Relaxed structures: Ru3RhCo2Al6

Films of Ru3RhCo2Al6 with (100) faces were cut to different thicknesses. Each has the bulk's composition, and bare surfaces. Indices refer to the conventional cell of the ordered crystal (P2/m). The in-plane lattice was held at the bulk's, and all atoms relaxed.

The (100) surface of Ru3RhCo2Al6 (P2/m), 6.2 Å film, relaxed in PBEsol (VASP):
12
Lattice="2.9301 0 0 0 8.2902 0 0 0 17.2613" pbc="T T F"
Al 0 1.999 6.512
Al 0 6.272 6.497
Ru 1.465 4.143 6.563
Co 1.465 8.27 6.669
Al 0 0.002 8.63
Ru 1.465 2.072 8.631
Al 0 4.141 8.631
Rh 1.465 6.217 8.631
Co 1.465 4.164 10.592
Ru 1.465 0.001 10.699
Al 0 2.145 10.75
Al 0 6.162 10.765

The (100) surface of Ru3RhCo2Al6 (P2/m), 12.4 Å film, relaxed in PBEsol (VASP):
24
Lattice="2.9301 0 0 0 8.2902 0 0 0 23.4779" pbc="T T F"
Al 0 1.988 6.49
Ru 1.465 4.133 6.547
Al 0 6.261 6.508
Co 1.465 8.258 6.677
Al 0 0.009 8.631
Ru 1.465 2.093 8.621
Al 0 4.141 8.644
Rh 1.465 6.195 8.66
Al 0 2.105 10.69
Co 1.465 4.178 10.7
Ru 1.465 8.259 10.719
Al 0 6.181 10.766
Al 0 4.179 12.712
Ru 1.465 2.101 12.758
Co 1.465 6.182 12.778
Al 0 8.255 12.788
Al 0 2.061 14.847
Rh 1.465 4.165 14.817
Al 0 6.22 14.833
Ru 1.465 8.267 14.857
Co 1.465 2.103 16.801
Ru 1.465 6.227 16.931
Al 0 0.083 16.988
Al 0 4.099 16.969

The (100) surface of Ru3RhCo2Al6 (P2/m), 18.6 Å film, relaxed in PBEsol (VASP):
36
Lattice="2.9301 0 0 0 8.2902 0 0 0 29.6945" pbc="T T F"
Al 0 1.985 6.492
Ru 1.465 4.134 6.547
Al 0 6.261 6.506
Co 1.465 8.253 6.672
Al 0 0.011 8.623
Ru 1.465 2.096 8.62
Al 0 4.14 8.645
Rh 1.465 6.193 8.66
Al 0 2.104 10.687
Co 1.465 4.179 10.703
Ru 1.465 8.255 10.71
Al 0 6.178 10.768
Al 0 4.174 12.719
Ru 1.465 2.101 12.751
Co 1.465 6.175 12.782
Al 0 8.254 12.777
Rh 1.465 4.144 14.847
Al 0 6.228 14.83
Ru 1.465 8.289 14.847
Al 0 2.059 14.864
Al 0 0.033 16.918
Co 1.465 2.112 16.912
Ru 1.465 6.186 16.944
Al 0 4.113 16.975
Al 0 2.109 18.926
Ru 1.465 0.032 18.984
Co 1.465 4.108 18.991
Al 0 6.183 19.008
Rh 1.465 2.094 21.035
Al 0 4.147 21.049
Ru 1.465 6.191 21.075
Al 0 8.276 21.071
Co 1.465 0.034 23.023
Ru 1.465 4.153 23.147
Al 0 2.026 23.188
Al 0 6.302 23.202
